Relaxed structures: PbSnSTe

In PbSnSTe, every Pb atom was replaced by Ge, Cd or Hg. Each began in the structure of PbSnSTe, and the atoms and the lattice relaxed within its symmetry.

PbSnSTe (I-4m2), unstable to distortion according to a learned potential, relaxed in PBEsol (GPAW):
{"group": "I-4m2", "cell": {"a": 6.14, "c": 12.125}, "sites": [["Pb", "4e", 0, 0, 0.235], ["S", "2a", 0, 0, 0], ["S", "2c", 0, 0.5, 0.25], ["Sn", "4f", 0, 0.5, 0.0151], ["Te", "2b", 0, 0, 0.5], ["Te", "2d", 0, 0.5, 0.75]]}

PbSnSTe (I-4m2), unstable to distortion according to a learned potential, relaxed in SG4 (VASP):
{"group": "I-4m2", "cell": {"a": 6.13, "c": 12.103}, "sites": [["Pb", "4e", 0, 0, 0.2348], ["S", "2a", 0, 0, 0], ["S", "2c", 0, 0.5, 0.25], ["Sn", "4f", 0, 0.5, 0.0153], ["Te", "2b", 0, 0, 0.5], ["Te", "2d", 0, 0.5, 0.75]]}

PbSnSTe (I-4m2), unstable to distortion according to a learned potential, relaxed in r2SCAN+rVV10 (VASP):
{"group": "I-4m2", "cell": {"a": 6.192, "c": 12.222}, "sites": [["Pb", "4e", 0, 0, 0.2347], ["S", "2a", 0, 0, 0], ["S", "2c", 0, 0.5, 0.25], ["Sn", "4f", 0, 0.5, 0.0156], ["Te", "2b", 0, 0, 0.5], ["Te", "2d", 0, 0.5, 0.75]]}

GeSnSTe (I-4m2), unstable to distortion according to a learned potential, relaxed in PBEsol (GPAW):
{"group": "I-4m2", "cell": {"a": 5.88, "c": 11.594}, "sites": [["Ge", "4e", 0, 0, 0.2347], ["S", "2a", 0, 0, 0], ["S", "2c", 0, 0.5, 0.25], ["Sn", "4f", 0, 0.5, 0.0155], ["Te", "2b", 0, 0, 0.5], ["Te", "2d", 0, 0.5, 0.75]]}

CdSnSTe (I-4m2), unstable to distortion according to a learned potential, relaxed in PBEsol (GPAW):
{"group": "I-4m2", "cell": {"a": 5.892, "c": 11.622}, "sites": [["Cd", "4e", 0, 0, 0.2345], ["S", "2a", 0, 0, 0], ["S", "2c", 0, 0.5, 0.25], ["Sn", "4f", 0, 0.5, 0.0167], ["Te", "2b", 0, 0, 0.5], ["Te", "2d", 0, 0.5, 0.75]]}

HgSnSTe (I-4m2), unstable to distortion according to a learned potential, relaxed in PBEsol (GPAW):
{"group": "I-4m2", "cell": {"a": 5.909, "c": 11.66}, "sites": [["Hg", "4e", 0, 0, 0.2378], ["S", "2a", 0, 0, 0], ["S", "2c", 0, 0.5, 0.25], ["Sn", "4f", 0, 0.5, 0.019], ["Te", "2b", 0, 0, 0.5], ["Te", "2d", 0, 0.5, 0.75]]}

HgSnSTe (I-4m2), unstable to distortion according to a learned potential, relaxed in SG4 (VASP):
{"group": "I-4m2", "cell": {"a": 5.895, "c": 11.621}, "sites": [["Hg", "4e", 0, 0, 0.2376], ["S", "2a", 0, 0, 0], ["S", "2c", 0, 0.5, 0.25], ["Sn", "4f", 0, 0.5, 0.0193], ["Te", "2b", 0, 0, 0.5], ["Te", "2d", 0, 0.5, 0.75]]}

HgSnSTe (I-4m2), unstable to distortion according to a learned potential, relaxed in r2SCAN+rVV10 (VASP):
{"group": "I-4m2", "cell": {"a": 5.955, "c": 11.739}, "sites": [["Hg", "4e", 0, 0, 0.2377], ["S", "2a", 0, 0, 0], ["S", "2c", 0, 0.5, 0.25], ["Sn", "4f", 0, 0.5, 0.0201], ["Te", "2b", 0, 0, 0.5], ["Te", "2d", 0, 0.5, 0.75]]}

HgSnSTe (I-4m2), held on the lattice of PbSnSTe, relaxed in r2SCAN (VASP):
{"group": "I-4m2", "cell": {"a": 6.233, "c": 12.29}, "sites": [["Hg", "4e", 0, 0, 0.2349], ["S", "2a", 0, 0, 0], ["S", "2c", 0, 0.5, 0.25], ["Sn", "4f", 0, 0.5, 0.0256], ["Te", "2b", 0, 0, 0.5], ["Te", "2d", 0, 0.5, 0.75]]}

HgSnSTe (I-4m2), held on the lattice of PbSnSTe, relaxed in PBEsol (GPAW):
{"group": "I-4m2", "cell": {"a": 6.138, "c": 12.124}, "sites": [["Hg", "4e", 0, 0, 0.2361], ["S", "2a", 0, 0, 0], ["S", "2c", 0, 0.5, 0.25], ["Sn", "4f", 0, 0.5, 0.0228], ["Te", "2b", 0, 0, 0.5], ["Te", "2d", 0, 0.5, 0.75]]}
